Relaxed structures: PtFe6Ni7

Hydrostatic pressure was applied to PtFe6Ni7. The atoms and the lattice relaxed at each pressure.

PtFe6Ni7 (P4/mmm), spin-polarized, relaxed in r2SCAN (VASP):
{"group": "P4/mmm", "cell": {"a": 2.549, "c": 24.789}, "sites": [["Fe", "2g", 0, 0, 0.1488], ["Fe", "2g", 0, 0, 0.2893], ["Fe", "2g", 0, 0, 0.4297], ["Ni", "1d", 0.5, 0.5, 0.5], ["Ni", "2h", 0.5, 0.5, 0.0785], ["Ni", "2h", 0.5, 0.5, 0.219], ["Ni", "2h", 0.5, 0.5, 0.3595], ["Pt", "1a", 0, 0, 0]]}

PtFe6Ni7 (P4/mmm), at 1.5 GPa, spin-polarized, relaxed in r2SCAN (VASP):
{"group": "P4/mmm", "cell": {"a": 2.543, "c": 24.724}, "sites": [["Fe", "2g", 0, 0, 0.1489], ["Fe", "2g", 0, 0, 0.2893], ["Fe", "2g", 0, 0, 0.4298], ["Ni", "1d", 0.5, 0.5, 0.5], ["Ni", "2h", 0.5, 0.5, 0.0785], ["Ni", "2h", 0.5, 0.5, 0.219], ["Ni", "2h", 0.5, 0.5, 0.3596], ["Pt", "1a", 0, 0, 0]]}

PtFe6Ni7 (P4/mmm), at 1.5 GPa, spin-polarized, relaxed in PBEsol (VASP):
{"group": "P4/mmm", "cell": {"a": 2.511, "c": 24.588}, "sites": [["Fe", "2g", 0, 0, 0.1492], ["Fe", "2g", 0, 0, 0.2893], ["Fe", "2g", 0, 0, 0.4298], ["Ni", "1d", 0.5, 0.5, 0.5], ["Ni", "2h", 0.5, 0.5, 0.0792], ["Ni", "2h", 0.5, 0.5, 0.2191], ["Ni", "2h", 0.5, 0.5, 0.3596], ["Pt", "1a", 0, 0, 0]]}

PtFe6Ni7 (P4/mmm), at 3 GPa, spin-polarized, relaxed in r2SCAN (VASP):
{"group": "P4/mmm", "cell": {"a": 2.537, "c": 24.662}, "sites": [["Fe", "2g", 0, 0, 0.149], ["Fe", "2g", 0, 0, 0.2893], ["Fe", "2g", 0, 0, 0.4298], ["Ni", "1d", 0.5, 0.5, 0.5], ["Ni", "2h", 0.5, 0.5, 0.0786], ["Ni", "2h", 0.5, 0.5, 0.2191], ["Ni", "2h", 0.5, 0.5, 0.3596], ["Pt", "1a", 0, 0, 0]]}

PtFe6Ni7 (P4/mmm), at 3 GPa, spin-polarized, relaxed in PBEsol (VASP):
{"group": "P4/mmm", "cell": {"a": 2.505, "c": 24.54}, "sites": [["Fe", "2g", 0, 0, 0.1492], ["Fe", "2g", 0, 0, 0.2894], ["Fe", "2g", 0, 0, 0.4298], ["Ni", "1d", 0.5, 0.5, 0.5], ["Ni", "2h", 0.5, 0.5, 0.0792], ["Ni", "2h", 0.5, 0.5, 0.2192], ["Ni", "2h", 0.5, 0.5, 0.3596], ["Pt", "1a", 0, 0, 0]]}

PtFe6Ni7 (P4/mmm), at 4.5 GPa, spin-polarized, relaxed in r2SCAN (VASP):
{"group": "P4/mmm", "cell": {"a": 2.532, "c": 24.602}, "sites": [["Fe", "2g", 0, 0, 0.149], ["Fe", "2g", 0, 0, 0.2893], ["Fe", "2g", 0, 0, 0.4298], ["Ni", "1d", 0.5, 0.5, 0.5], ["Ni", "2h", 0.5, 0.5, 0.0787], ["Ni", "2h", 0.5, 0.5, 0.2191], ["Ni", "2h", 0.5, 0.5, 0.3596], ["Pt", "1a", 0, 0, 0]]}

PtFe6Ni7 (P4/mmm), at 4.5 GPa, spin-polarized, relaxed in PBEsol (VASP):
{"group": "P4/mmm", "cell": {"a": 2.499, "c": 24.497}, "sites": [["Fe", "2g", 0, 0, 0.1492], ["Fe", "2g", 0, 0, 0.2894], ["Fe", "2g", 0, 0, 0.4298], ["Ni", "1d", 0.5, 0.5, 0.5], ["Ni", "2h", 0.5, 0.5, 0.0793], ["Ni", "2h", 0.5, 0.5, 0.2192], ["Ni", "2h", 0.5, 0.5, 0.3597], ["Pt", "1a", 0, 0, 0]]}

PtFe6Ni7 (P4/mmm), at 6 GPa, spin-polarized, relaxed in r2SCAN (VASP):
{"group": "P4/mmm", "cell": {"a": 2.527, "c": 24.538}, "sites": [["Fe", "2g", 0, 0, 0.1491], ["Fe", "2g", 0, 0, 0.2895], ["Fe", "2g", 0, 0, 0.4298], ["Ni", "1d", 0.5, 0.5, 0.5], ["Ni", "2h", 0.5, 0.5, 0.0788], ["Ni", "2h", 0.5, 0.5, 0.2192], ["Ni", "2h", 0.5, 0.5, 0.3597], ["Pt", "1a", 0, 0, 0]]}

PtFe6Ni7 (P4/mmm), at 6 GPa, spin-polarized, relaxed in PBEsol (VASP):
{"group": "P4/mmm", "cell": {"a": 2.493, "c": 24.457}, "sites": [["Fe", "2g", 0, 0, 0.1493], ["Fe", "2g", 0, 0, 0.2894], ["Fe", "2g", 0, 0, 0.4298], ["Ni", "1d", 0.5, 0.5, 0.5], ["Ni", "2h", 0.5, 0.5, 0.0793], ["Ni", "2h", 0.5, 0.5, 0.2192], ["Ni", "2h", 0.5, 0.5, 0.3597], ["Pt", "1a", 0, 0, 0]]}
